Relaxed structures from a DFT study of P on Cd's site in CdS (P63mc)

They can include metastable forms and reference structures, such as a clean host or a free molecule. Learned potentials proposed many of the starting structures, and made any amorphous part.

A periodic cell (Cd23PS24, charge +3), relaxed in r2SCAN+rVV10:
48
Lattice="8.2872 0 -6.7361 -4.1436 7.1769 -6.7361 4.1436 7.1769 6.7361" pbc="T T T"
S 4.099 4.786 -7.585
S 6.19 8.346 -7.637
S 2.039 8.386 -7.637
P 8.283 2.388 -6.736
Cd 2.037 6.004 -6.719
Cd 6.103 5.991 -6.735
Cd 8.261 9.52 -6.721
Cd 4.125 9.556 -6.733
Cd 6.244 13.037 -6.735
Cd 4.08 2.484 -6.636
S 8.299 2.401 -4.638
S 2.05 5.997 -4.175
S 6.208 5.993 -4.24
S 8.302 9.546 -4.176
S 0.02 9.586 -4.237
S 4.151 9.579 -4.21
S 6.228 13.155 -4.241
S 4.131 2.422 -4.126
S -2.072 5.958 -4.125
Cd 0.027 4.734 -3.454
Cd 6.156 1.143 -3.418
Cd 4.136 4.844 -3.37
Cd 8.269 4.876 -3.42
Cd -1.967 8.348 -3.415
Cd 2.092 8.39 -3.363
Cd 6.21 8.383 -3.367
Cd 8.259 11.929 -3.374
Cd 0.065 11.957 -3.373
Cd 4.163 11.957 -3.361
S 8.303 4.773 -0.904
S 4.164 4.811 -0.845
S 2.024 8.296 -0.828
S 6.283 8.372 -0.83
S 0.007 11.918 -0.847
S 4.097 12.014 -0.825
S 1.691 1.384 -0.684
S 0.008 4.36 -0.684
S 10.717 8.595 -0.677
Cd 4.132 9.556 -0.125
Cd 4.194 2.472 0.002
Cd 6.255 5.984 0.016
Cd 2.172 5.969 0.102
Cd 2.01 13.054 0.102
S 4.152 9.57 2.447
S 2.106 5.987 2.615
S 6.251 6.007 2.56
Cd 2.117 8.416 3.281
Cd 6.172 8.39 3.286

A periodic cell (Cd23PS24, charge +1), relaxed in r2SCAN+rVV10:
48
Lattice="8.2872 0 -6.7361 -4.1436 7.1769 -6.7361 4.1436 7.1769 6.7361" pbc="T T T"
Cd 4.167 4.821 -10.112
Cd 2.083 8.383 -9.968
Cd 6.232 8.373 -9.96
S 4.144 4.782 -7.57
S 6.25 8.285 -7.436
S 1.96 8.373 -7.443
P 8.262 2.39 -6.766
Cd 4.129 9.56 -6.78
Cd 4.19 2.412 -6.733
Cd 6.226 5.874 -6.671
Cd -2.133 6.012 -6.729
Cd 2.052 5.951 -6.708
Cd 6.284 13.212 -6.671
S 4.181 2.366 -4.202
S -2.054 6.026 -4.201
S 2.095 5.965 -4.173
S 6.257 5.952 -4.159
S -0.027 9.56 -4.152
S 4.155 9.577 -4.206
S 8.307 9.598 -4.172
S 6.233 13.208 -4.16
S 8.304 2.386 -3.855
Cd 0.002 4.755 -3.518
Cd 4.173 4.76 -3.38
Cd 2.086 8.38 -3.402
Cd 6.226 8.37 -3.407
Cd 4.158 11.972 -3.403
Cd 8.298 4.779 -3.233
S 1.769 1.37 -0.889
S -0.012 4.449 -0.912
S 2.032 8.295 -0.854
S 6.279 8.379 -0.857
S 10.637 8.531 -0.918
S 4.091 12.015 -0.852
S 4.144 4.775 -0.838
S -0.015 11.962 -0.832
S 8.333 4.859 -0.706
Cd 4.131 9.561 -0.16
Cd 2.061 5.905 -0.001
Cd 6.199 6.002 0.033
Cd 0.017 9.564 0.03
Cd 4.043 2.433 0.076
S 4.151 9.572 2.382
S 2.037 5.963 2.527
S 6.194 5.985 2.568
Cd 2.112 8.379 3.209
Cd 6.196 8.404 3.231
Cd 4.119 4.786 3.363

A periodic cell (Cd23PS24, charge +2, atomic moments summing to 0.7 μB), relaxed in r2SCAN+rVV10:
48
Lattice="8.2872 0 -6.7361 -4.1436 7.1769 -6.7361 4.1436 7.1769 6.7361" pbc="T T T"
Cd 4.151 4.794 -10.109
Cd 2.088 8.38 -10.043
Cd 6.227 8.382 -10.04
S 4.126 4.784 -7.574
S 6.209 8.315 -7.52
S 2.002 8.386 -7.523
Cd 4.133 2.451 -6.678
Cd 6.161 5.929 -6.675
Cd 2.05 5.975 -6.711
Cd 8.279 9.546 -6.711
Cd 4.125 9.557 -6.702
Cd 6.269 13.125 -6.676
S 4.166 2.388 -4.161
S 8.3 2.397 -4.205
S -2.059 6.004 -4.162
S 2.081 5.977 -4.172
S 6.244 5.969 -4.174
S -0.016 9.566 -4.171
S 4.152 9.577 -4.166
S 8.306 9.58 -4.171
S 6.232 13.194 -4.176
Cd 0.013 4.746 -3.503
Cd 4.159 4.794 -3.372
Cd 2.076 8.376 -3.376
Cd 6.231 8.375 -3.379
Cd 0.011 11.961 -3.374
Cd 4.161 11.978 -3.377
Cd 8.289 4.784 -3.306
S 1.738 1.373 -0.803
S -0.008 4.41 -0.812
S 4.152 4.788 -0.837
S 8.322 4.809 -0.785
S 2.025 8.296 -0.833
S 6.28 8.374 -0.835
S 10.674 8.556 -0.812
S -0.008 11.942 -0.837
S 4.098 12.013 -0.833
Cd 4.13 9.558 -0.147
P -0.013 2.387 -0.048
Cd 6.221 5.99 0.024
Cd 4.115 2.455 0.065
Cd 2.117 5.936 0.055
Cd 2.011 13.116 0.057
S 4.153 9.572 2.411
S 2.062 5.972 2.574
S 6.217 5.993 2.565
Cd 2.118 8.395 3.228
Cd 6.19 8.399 3.239

A periodic cell (Cd23PS24, charge +2, atomic moments summing to 0.7 μB), relaxed in r2SCAN+rVV10:
48
Lattice="8.2872 0 -6.7361 -4.1436 7.1769 -6.7361 4.1436 7.1769 6.7361" pbc="T T T"
S 4.116 4.776 -7.583
S 6.201 8.341 -7.603
S 2.03 8.381 -7.611
Cd 4.109 2.437 -6.68
P 8.266 2.388 -6.731
Cd 2.049 5.99 -6.729
Cd 6.156 5.959 -6.742
Cd 8.272 9.535 -6.729
Cd 4.124 9.552 -6.738
Cd 6.23 13.094 -6.741
S 8.312 2.391 -4.443
S 4.139 2.406 -4.157
S -2.061 5.971 -4.153
S 2.066 5.988 -4.187
S 6.225 5.985 -4.23
S 0.016 9.578 -4.221
S 4.154 9.581 -4.207
S 8.303 9.558 -4.188
S 6.229 13.165 -4.228
Cd 6.197 1.174 -3.402
Cd 0.026 4.749 -3.424
Cd 4.152 4.822 -3.382
Cd 8.284 4.829 -3.399
Cd -2.007 8.363 -3.389
Cd 2.092 8.383 -3.374
Cd 6.221 8.378 -3.379
Cd 8.274 11.945 -3.38
Cd 0.044 11.959 -3.375
Cd 4.161 11.969 -3.37
S 8.293 4.777 -0.873
S 0.015 4.493 -0.753
S 4.157 4.804 -0.85
S 2.039 8.318 -0.837
S 6.254 8.374 -0.839
S 10.582 8.505 -0.753
S -0.004 11.936 -0.843
S 4.107 12.001 -0.832
S 1.788 1.342 -0.73
Cd 4.131 9.563 -0.086
Cd 4.156 2.454 0.004
Cd 6.236 5.989 0.013
Cd 2.13 5.963 0.056
Cd 2.02 13.097 0.065
S 4.144 9.572 2.471
S 2.095 5.982 2.577
S 6.236 6.009 2.556
Cd 2.103 8.397 3.312
Cd 6.179 8.399 3.317

A periodic cell (Cd23PS24, charge +1), relaxed in r2SCAN+rVV10:
48
Lattice="8.2872 0 -6.7361 -4.1436 7.1769 -6.7361 4.1436 7.1769 6.7361" pbc="T T T"
S 2.066 8.351 -7.696
S 4.122 4.752 -7.555
S 6.214 8.301 -7.627
Cd 6.21 5.904 -6.751
Cd 6.112 13.056 -6.774
Cd -2.15 6.02 -6.668
Cd 2.056 5.988 -6.748
Cd 4.132 9.474 -6.745
Cd 8.238 9.565 -6.749
S 8.406 2.446 -4.511
S 4.114 2.418 -4.172
S 2.066 5.992 -4.193
S 6.237 6.01 -4.23
S 0.065 9.607 -4.213
S 4.146 9.602 -4.22
S 8.258 9.578 -4.225
S 6.235 13.141 -4.233
S -2.042 5.971 -4.133
Cd 6.225 1.191 -3.532
Cd 0.043 4.741 -3.35
Cd 4.167 4.824 -3.398
Cd 8.311 4.858 -3.405
Cd -1.975 8.385 -3.419
Cd 2.116 8.383 -3.358
Cd 6.204 8.406 -3.352
Cd 8.284 11.945 -3.355
Cd 2.023 1.259 -3.347
Cd 10.268 8.36 -3.295
Cd 0.062 11.99 -3.343
Cd 4.161 11.987 -3.344
S 8.209 4.665 -0.893
S 4.19 4.819 -0.864
S 10.098 8.234 -0.825
S 2.018 8.363 -0.832
S 6.069 8.388 -0.827
S -0.021 11.973 -0.816
S 4.071 12.032 -0.803
S 1.946 1.429 -0.654
S 0.153 4.575 -0.686
P 0.039 2.413 -0.03
Cd 4.273 2.472 0.003
Cd 6.253 6.015 0.01
Cd 8.154 9.529 0.009
Cd 4.041 9.624 0.03
Cd 2.196 6.02 0.056
S 2.125 5.984 2.559
S 6.25 6.049 2.568
S 4.069 9.551 2.581

A periodic cell (Cd23PS24, charge +1), relaxed in r2SCAN+rVV10:
48
Lattice="8.2872 0 -6.7361 -4.1436 7.1769 -6.7361 4.1436 7.1769 6.7361" pbc="T T T"
S 2.057 8.369 -7.677
S 6.195 8.381 -7.658
S 4.131 4.767 -7.585
Cd 2.067 5.994 -6.761
Cd 6.193 5.99 -6.8
Cd 4.12 9.544 -6.768
Cd 6.17 13.059 -6.786
Cd 8.271 9.535 -6.749
S 8.319 2.379 -4.529
S 6.212 5.998 -4.263
S 6.226 13.133 -4.251
S 4.119 2.409 -4.179
S -2.056 5.959 -4.173
S 2.07 6.002 -4.219
S 8.3 9.547 -4.209
S 0.042 9.588 -4.24
S 4.156 9.585 -4.24
Cd 6.194 1.168 -3.486
Cd 8.286 4.825 -3.477
Cd -2.002 8.365 -3.453
Cd 4.151 4.822 -3.396
Cd 2.108 8.385 -3.371
Cd 6.215 8.382 -3.381
Cd 8.283 11.936 -3.384
Cd 0.053 11.968 -3.376
Cd 4.156 11.963 -3.366
Cd 2.048 1.217 -3.325
Cd 0.04 4.788 -3.337
Cd 10.363 8.383 -3.326
S 8.243 4.736 -0.938
S 4.154 4.799 -0.861
S 0.055 4.751 -0.764
S 10.353 8.341 -0.757
S 2.074 8.378 -0.841
S 6.188 8.369 -0.845
S -0.005 11.935 -0.845
S 4.128 11.98 -0.833
S 1.955 1.259 -0.709
P -0.024 2.382 -0.071
Cd 4.187 2.427 -0.03
Cd 2.136 6.016 0.031
Cd 6.23 5.981 -0.009
Cd 4.134 9.584 0.013
Cd 8.229 9.57 0.017
Cd 2.042 13.108 0.037
S 6.246 6.02 2.539
S 2.111 5.992 2.558
S 4.136 9.581 2.564

A periodic cell (Cd47PS48, charge +3), relaxed in r2SCAN+rVV10:
96
Lattice="0 0 13.4722 12.4308 7.1769 0 0 14.3539 0" pbc="T T T"
Cd 4.207 2.492 0.038
Cd 6.234 5.994 0.017
Cd 6.174 13.166 0.017
Cd 10.222 13.16 0.04
Cd 12.426 16.704 0.016
Cd 10.403 20.203 0.043
Cd 2.191 5.979 0.072
Cd 8.212 9.674 0.074
Cd 2 13.036 0.074
S 12.429 9.567 2.084
S 4.155 2.425 2.532
S 6.228 5.988 2.541
S 0.001 9.553 2.54
S 4.144 9.568 2.52
S 10.326 13.148 2.532
S 6.2 13.163 2.541
S 8.289 16.744 2.508
S 10.382 20.307 2.534
S 2.102 5.969 2.559
S 8.281 9.602 2.56
S 2.045 13.137 2.56
Cd 10.264 8.307 3.326
Cd 12.422 12.074 3.327
Cd 2.181 15.499 3.331
Cd 4.191 4.803 3.433
Cd 2.082 8.396 3.397
Cd 6.19 8.37 3.398
Cd 4.157 11.939 3.398
Cd 8.247 11.993 3.434
Cd 6.239 15.549 3.385
Cd 10.348 15.567 3.385
Cd 8.276 19.117 3.385
Cd 12.422 19.087 3.435
S 2.06 1.204 5.836
S 10.373 8.378 5.832
S 12.428 11.945 5.833
S 4.144 4.78 5.948
S 2.076 8.364 5.919
S 6.219 8.381 5.92
S 4.131 11.96 5.92
S 8.289 11.963 5.949
S 10.356 15.535 5.908
S 6.206 15.556 5.908
S 8.299 19.141 5.909
S 12.425 19.138 5.95
Cd 0 2.391 6.649
Cd 2.062 5.976 6.724
Cd 6.228 5.986 6.729
Cd 10.354 5.992 6.738
Cd 8.296 9.562 6.726
Cd 2.071 13.167 6.728
Cd 6.202 13.164 6.73
Cd 10.37 13.153 6.738
Cd 4.137 16.736 6.737
Cd 8.287 16.744 6.727
Cd 12.428 16.73 6.73
Cd 4.143 9.568 6.753
S 0.002 2.39 9.2
S 4.125 2.38 9.299
S 2.057 5.971 9.288
S 6.229 5.99 9.264
S 10.36 6.003 9.301
S 0.004 9.551 9.264
S 4.144 9.567 9.296
S 8.305 9.557 9.29
S 10.382 13.141 9.3
S 2.073 13.177 9.292
S 6.2 13.161 9.265
S 8.289 16.743 9.271
Cd 2.042 1.208 10
Cd 0.01 4.748 9.998
Cd 4.165 4.797 10.03
Cd 10.387 8.395 9.999
Cd 0.001 11.935 10.029
Cd 8.266 11.97 10.03
Cd 2.073 8.375 10.094
Cd 6.212 8.371 10.093
Cd 4.146 11.956 10.094
Cd 6.225 15.545 10.077
Cd 10.358 15.555 10.075
Cd 8.281 19.129 10.073
S 4.161 4.8 12.581
S 8.308 4.815 12.624
S 2.053 8.312 12.641
S 6.266 8.383 12.641
S 4.092 11.996 12.64
S 8.246 11.969 12.58
S 10.37 15.495 12.624
S 6.158 15.553 12.626
S 12.426 19.097 12.579
S 1.696 1.401 12.783
S 0.002 4.355 12.782
S 10.723 8.587 12.784
Cd 8.28 16.738 13.447
Cd 4.139 9.563 13.46
P 12.426 9.565 13.464

A periodic cell (Cd47PS48, charge +1), relaxed in r2SCAN+rVV10:
96
Lattice="0 0 13.4722 12.4308 7.1769 0 0 14.3539 0" pbc="T T T"
Cd 4.05 2.406 0.024
Cd 2.026 5.896 0.037
Cd 10.392 6.036 0.025
Cd 4.133 9.565 0.003
Cd 8.355 9.584 0.035
Cd 10.359 13.074 0.025
Cd 1.988 13.209 0.037
Cd 6.2 5.969 0.054
Cd 6.19 13.16 0.06
Cd 12.415 16.735 0.064
S 10.338 6.001 2.543
S 8.296 9.541 2.549
S 4.133 9.562 2.539
S 10.378 13.141 2.541
S 4.114 16.715 2.541
S 8.279 16.737 2.529
S 2.033 5.968 2.55
S 6.184 5.959 2.581
S 6.224 13.14 2.585
S 2.068 13.175 2.55
S 12.42 16.763 2.586
S 12.427 9.559 3.078
Cd 4.099 4.753 3.388
Cd 2.067 8.369 3.382
Cd 6.2 8.365 3.379
Cd 4.135 11.947 3.382
Cd 8.312 11.938 3.39
Cd 10.344 15.541 3.375
Cd 6.21 15.55 3.376
Cd 8.277 19.123 3.375
Cd 12.416 19.172 3.394
Cd 10.31 8.342 3.505
Cd 12.419 11.999 3.507
Cd 2.108 15.515 3.511
S 4.122 4.775 5.93
S 2.067 8.374 5.923
S 6.184 8.373 5.92
S 4.123 11.939 5.923
S 8.271 11.954 5.931
S 6.208 15.548 5.918
S 10.332 15.548 5.917
S 8.266 19.116 5.917
S 12.413 19.134 5.934
S 10.252 8.313 6.039
S 12.411 12.059 6.04
S 2.15 15.489 6.043
Cd 12.418 9.561 6.414
Cd 6.205 5.98 6.73
Cd 6.185 13.154 6.729
Cd 12.413 16.727 6.731
Cd 2.099 6.009 6.812
Cd 4.126 9.562 6.782
Cd 8.216 9.582 6.811
Cd 2.061 13.095 6.821
Cd 10.294 13.185 6.815
Cd 8.27 16.735 6.765
Cd 4.184 16.765 6.818
Cd 10.33 20.268 6.81
S 12.414 9.562 9.045
S 6.198 5.973 9.28
S 4.129 9.563 9.329
S 6.2 13.15 9.28
S 8.275 16.736 9.316
S 12.42 16.74 9.282
S 2.068 5.994 9.354
S 8.248 9.563 9.354
S 2.069 13.133 9.363
S 10.334 13.168 9.358
S 4.148 16.738 9.359
S 10.335 20.309 9.353
Cd 1.998 1.221 9.931
Cd 10.394 8.398 9.923
Cd 12.419 11.892 9.926
Cd 4.141 4.785 10.128
Cd 8.24 4.771 10.142
Cd 8.258 11.964 10.129
Cd 6.223 15.517 10.146
Cd 10.361 15.575 10.149
Cd 12.416 19.114 10.13
Cd 6.18 8.337 10.161
Cd 2.044 8.396 10.163
Cd 4.165 11.951 10.163
S 1.726 1.377 12.578
S 10.66 8.552 12.568
S 12.413 11.584 12.572
S 4.12 4.78 12.666
S 8.311 4.828 12.685
S 2.036 8.306 12.699
S 6.267 8.377 12.697
S 4.078 12.008 12.699
S 8.262 11.957 12.667
S 10.367 15.48 12.688
S 6.136 15.559 12.688
S 12.409 19.128 12.668
P 12.41 9.566 13.463
Cd 8.276 16.74 13.465

A periodic cell (Cd47PS48, charge +2, atomic moments summing to 0.7 μB), relaxed in r2SCAN+rVV10:
96
Lattice="0 0 13.4722 12.4308 7.1769 0 0 14.3539 0" pbc="T T T"
Cd 4.122 2.454 0.038
Cd 2.115 5.938 0.036
Cd 6.227 5.985 0.011
Cd 8.277 9.632 0.038
Cd 1.998 13.117 0.04
Cd 10.293 13.107 0.039
Cd 6.179 13.169 0.012
Cd 12.417 16.711 0.011
Cd 10.409 20.301 0.038
S -0.001 2.39 2.503
S 4.127 2.394 2.539
S 2.062 5.965 2.537
S 6.216 5.981 2.536
S 10.365 5.991 2.539
S 4.14 9.568 2.512
S 8.3 9.569 2.538
S 10.361 13.14 2.539
S 2.059 13.17 2.539
S 6.209 13.157 2.537
S 8.285 16.743 2.513
S 12.426 16.742 2.536
Cd 4.155 4.794 3.384
Cd 2.074 8.378 3.365
Cd 6.204 8.374 3.366
Cd 10.344 8.364 3.385
Cd 4.141 11.951 3.367
Cd 8.268 11.967 3.385
Cd 12.428 11.978 3.388
Cd 2.087 15.541 3.388
Cd 6.222 15.551 3.367
Cd 10.349 15.553 3.367
Cd 8.283 19.127 3.366
Cd 12.428 19.121 3.386
S 4.143 4.786 5.914
S 2.07 8.368 5.897
S 6.206 8.376 5.898
S 10.33 8.356 5.903
S 4.131 11.954 5.9
S 8.274 11.962 5.915
S 12.424 11.979 5.904
S 2.084 15.536 5.905
S 10.345 15.544 5.899
S 6.209 15.553 5.899
S 8.285 19.128 5.899
S 12.425 19.128 5.916
Cd 12.421 9.563 6.598
Cd 4.154 2.399 6.73
Cd 2.08 5.988 6.729
Cd 6.223 5.985 6.72
Cd 4.135 9.566 6.734
Cd 8.262 9.574 6.731
Cd 2.066 13.137 6.733
Cd 6.194 13.162 6.722
Cd 10.337 13.164 6.731
Cd 8.28 16.74 6.737
Cd 12.423 16.726 6.721
Cd 10.351 20.309 6.73
S 12.429 9.567 9.155
S 4.142 2.391 9.287
S 2.071 5.98 9.286
S 6.228 5.986 9.261
S 4.14 9.567 9.28
S 8.285 9.566 9.288
S 2.069 13.156 9.29
S 6.199 13.163 9.262
S 10.357 13.153 9.288
S 8.285 16.741 9.283
S 12.427 16.727 9.261
S 10.356 20.331 9.287
Cd 2.046 1.209 9.948
Cd 0 4.755 9.946
Cd 10.382 8.384 9.945
Cd 4.164 4.796 10.056
Cd 2.069 8.38 10.099
Cd 6.203 8.367 10.096
Cd 4.148 11.954 10.098
Cd 8.263 11.971 10.057
Cd 6.221 15.544 10.101
Cd 10.356 15.554 10.1
Cd 8.278 19.129 10.099
Cd 12.428 19.111 10.056
S 1.729 1.382 12.645
S 4.147 4.789 12.6
S 8.324 4.822 12.642
S 2.046 8.307 12.642
S 6.266 8.383 12.64
S 10.682 8.56 12.643
S 12.421 11.574 12.643
S 4.085 12 12.641
S 8.256 11.966 12.601
S 10.362 15.476 12.643
S 6.141 15.566 12.644
S 12.418 19.112 12.601
P 12.421 9.564 13.394
Cd 4.134 9.563 13.453
Cd 8.278 16.739 13.454

A periodic cell (Cd23PS24, charge +1), relaxed in r2SCAN+rVV10:
48
Lattice="8.2872 0 -6.7361 -4.1436 7.1769 -6.7361 4.1436 7.1769 6.7361" pbc="T T T"
S 4.132 4.777 -7.576
S 6.214 8.35 -7.582
S 2.05 8.383 -7.593
Cd 4.129 2.4 -6.722
P 8.268 2.385 -6.732
Cd 2.063 5.987 -6.741
Cd 6.194 5.958 -6.739
Cd 4.14 9.559 -6.74
Cd 8.282 9.559 -6.738
Cd 6.223 13.133 -6.742
S 8.315 2.391 -4.299
S 4.142 2.393 -4.186
S -2.063 5.971 -4.187
S 2.067 5.987 -4.198
S 6.221 5.978 -4.214
S 0.009 9.572 -4.21
S 4.152 9.575 -4.205
S 8.292 9.567 -4.197
S 6.224 13.167 -4.216
Cd 6.215 1.192 -3.387
Cd 0.014 4.765 -3.403
Cd 4.143 4.798 -3.384
Cd 8.288 4.806 -3.375
Cd -2.031 8.355 -3.372
Cd 2.085 8.38 -3.372
Cd 6.219 8.373 -3.376
Cd 0.016 11.961 -3.377
Cd 4.154 11.967 -3.377
Cd 8.284 11.957 -3.377
S 1.932 1.282 -0.78
S 0.014 4.633 -0.803
S 4.146 4.793 -0.847
S 8.289 4.779 -0.847
S 2.053 8.343 -0.836
S 6.224 8.371 -0.838
S 10.448 8.425 -0.811
S -0.003 11.954 -0.84
S 4.126 11.987 -0.837
Cd 4.149 2.424 0.002
Cd 2.092 5.967 0.021
Cd 6.219 5.982 0
Cd 4.133 9.572 -0.047
Cd 2.046 13.146 0.016
S 6.222 5.993 2.544
S 4.149 9.57 2.496
S 2.079 5.983 2.55
Cd 2.086 8.388 3.33
Cd 6.201 8.381 3.345

A periodic cell (Cd23PS24, charge +3), relaxed in HSE06:
48
Lattice="8.2872 0 -6.7361 -4.1436 7.1769 -6.7361 4.1436 7.1769 6.7361" pbc="T T T"
S 4.094 4.787 -7.584
S 6.194 8.349 -7.631
S 2.043 8.384 -7.633
P 8.284 2.392 -6.739
Cd 2.033 6.001 -6.719
Cd 6.083 5.998 -6.727
Cd 8.269 9.519 -6.72
Cd 4.127 9.558 -6.725
Cd 6.246 13.016 -6.727
Cd 4.059 2.494 -6.634
S 8.297 2.398 -4.643
S 2.052 5.994 -4.179
S 6.203 5.996 -4.236
S 8.3 9.548 -4.179
S 0.025 9.588 -4.234
S 4.15 9.577 -4.201
S 6.226 13.146 -4.237
S 4.124 2.423 -4.131
S -2.071 5.952 -4.13
Cd 0.029 4.73 -3.477
Cd 6.135 1.13 -3.415
Cd 4.134 4.843 -3.369
Cd 8.27 4.897 -3.417
Cd -1.949 8.337 -3.41
Cd 2.09 8.384 -3.363
Cd 6.212 8.385 -3.365
Cd 8.259 11.927 -3.372
Cd 0.064 11.957 -3.371
Cd 4.156 11.957 -3.361
S 8.299 4.775 -0.901
S 4.17 4.816 -0.844
S 2.032 8.303 -0.829
S 6.275 8.375 -0.83
S 0.008 11.913 -0.846
S 4.101 12.006 -0.827
S 1.689 1.385 -0.683
S 0.012 4.359 -0.686
S 10.72 8.599 -0.679
Cd 4.133 9.557 -0.118
Cd 4.213 2.485 0.009
Cd 6.253 5.991 0.017
Cd 2.193 5.984 0.105
Cd 2.013 13.031 0.103
S 4.151 9.57 2.446
S 2.11 5.991 2.61
S 6.246 6.005 2.557
Cd 2.118 8.42 3.26
Cd 6.166 8.389 3.265

A periodic cell (Cd23PS24, charge +2, net moment 1 μB), relaxed in HSE06:
48
Lattice="8.2872 0 -6.7361 -4.1436 7.1769 -6.7361 4.1436 7.1769 6.7361" pbc="T T T"
Cd 4.147 4.79 -10.105
Cd 2.079 8.373 -10.047
Cd 6.235 8.377 -10.043
S 4.127 4.785 -7.568
S 6.208 8.31 -7.523
S 2.004 8.391 -7.526
Cd 4.137 2.453 -6.677
Cd 6.163 5.929 -6.68
Cd 2.049 5.981 -6.714
Cd 8.277 9.544 -6.714
Cd 4.128 9.559 -6.702
Cd 6.271 13.125 -6.679
S 4.162 2.389 -4.161
S 8.299 2.395 -4.198
S -2.061 6 -4.161
S 2.077 5.976 -4.173
S 6.241 5.968 -4.181
S -0.016 9.567 -4.178
S 4.15 9.575 -4.167
S 8.305 9.577 -4.173
S 6.232 13.189 -4.181
Cd 0.012 4.744 -3.506
Cd 4.156 4.797 -3.368
Cd 2.073 8.376 -3.372
Cd 6.229 8.373 -3.375
Cd 0.014 11.96 -3.368
Cd 4.159 11.976 -3.372
Cd 8.288 4.793 -3.31
S 1.721 1.386 -0.805
S -0.006 4.388 -0.814
S 4.15 4.788 -0.831
S 8.328 4.81 -0.788
S 2.025 8.292 -0.827
S 6.288 8.375 -0.83
S 10.693 8.568 -0.814
S -0.006 11.944 -0.831
S 4.092 12.02 -0.827
Cd 4.132 9.559 -0.149
P -0.012 2.388 -0.046
Cd 6.227 5.988 0.024
Cd 4.119 2.454 0.06
Cd 2.116 5.935 0.058
Cd 2.008 13.121 0.06
S 4.152 9.572 2.409
S 2.065 5.975 2.575
S 6.217 5.993 2.565
Cd 2.117 8.398 3.226
Cd 6.186 8.398 3.236

A periodic cell (Cd23PS24, charge +1), relaxed in HSE06:
48
Lattice="8.2872 0 -6.7361 -4.1436 7.1769 -6.7361 4.1436 7.1769 6.7361" pbc="T T T"
Cd 4.164 4.82 -10.111
Cd 2.08 8.383 -9.935
Cd 6.224 8.368 -9.926
S 4.15 4.781 -7.57
S 6.271 8.26 -7.398
S 1.935 8.375 -7.407
Cd 4.135 9.564 -6.8
Cd 4.204 2.415 -6.733
Cd -2.137 6.024 -6.729
Cd 2.059 5.954 -6.709
Cd 6.306 13.232 -6.65
Cd 6.232 5.854 -6.649
S 4.191 2.362 -4.206
S -2.058 6.034 -4.204
S 2.093 5.958 -4.17
S 4.149 9.572 -4.212
S 8.307 9.6 -4.169
S 6.26 5.941 -4.141
S -0.042 9.557 -4.139
S 6.233 13.213 -4.144
S 8.299 2.389 -3.703
Cd -0.008 4.745 -3.565
Cd 4.169 4.756 -3.376
Cd 2.074 8.376 -3.414
Cd 6.223 8.365 -3.42
Cd 4.153 11.97 -3.415
Cd 8.3 4.779 -3.196
S 1.721 1.4 -0.931
S -0.017 4.382 -0.943
S 2.029 8.283 -0.86
S 6.298 8.38 -0.865
S 10.701 8.568 -0.949
S 4.086 12.032 -0.859
S 4.138 4.774 -0.835
S -0.013 11.968 -0.833
S 8.352 4.889 -0.667
Cd 4.137 9.565 -0.207
P -0.016 2.39 -0.081
Cd 2.054 5.896 0.001
Cd 6.197 6 0.03
Cd 0.023 9.571 0.029
Cd 4.023 2.437 0.091
S 4.15 9.57 2.333
S 2.027 5.959 2.526
S 6.187 5.983 2.569
Cd 2.118 8.38 3.164
Cd 6.194 8.408 3.181
Cd 4.111 4.784 3.362

A periodic cell (Cd23PS24, charge +3), relaxed in DD-RSH-CAM:
48
Lattice="8.2872 0 -6.7361 -4.1436 7.1769 -6.7361 4.1436 7.1769 6.7361" pbc="T T T"
S 4.094 4.787 -7.583
S 6.193 8.348 -7.634
S 2.043 8.386 -7.635
P 8.284 2.391 -6.738
Cd 2.034 6.002 -6.719
Cd 6.089 5.994 -6.731
Cd 8.267 9.519 -6.72
Cd 4.127 9.558 -6.725
Cd 6.247 13.024 -6.731
Cd 4.067 2.492 -6.634
S 8.296 2.398 -4.653
S 2.05 5.994 -4.178
S 6.204 5.995 -4.238
S 8.302 9.547 -4.177
S 0.023 9.587 -4.236
S 4.15 9.577 -4.2
S 6.226 13.147 -4.239
S 4.124 2.422 -4.129
S -2.07 5.953 -4.128
Cd 0.028 4.728 -3.471
Cd 6.14 1.133 -3.419
Cd 4.134 4.843 -3.369
Cd 8.27 4.892 -3.421
Cd -1.955 8.34 -3.414
Cd 2.088 8.384 -3.362
Cd 6.213 8.383 -3.364
Cd 8.259 11.927 -3.373
Cd 0.064 11.957 -3.371
Cd 4.157 11.959 -3.36
S 8.302 4.774 -0.903
S 4.169 4.815 -0.843
S 2.031 8.3 -0.826
S 6.279 8.375 -0.828
S 0.008 11.913 -0.845
S 4.099 12.009 -0.825
S 1.681 1.39 -0.68
S 0.012 4.35 -0.682
S 10.728 8.604 -0.675
Cd 4.133 9.557 -0.121
Cd 4.207 2.482 0.005
Cd 6.254 5.989 0.016
Cd 2.188 5.978 0.105
Cd 2.01 13.038 0.104
S 4.151 9.57 2.443
S 2.109 5.992 2.612
S 6.246 6.007 2.559
Cd 2.12 8.421 3.266
Cd 6.165 8.391 3.27
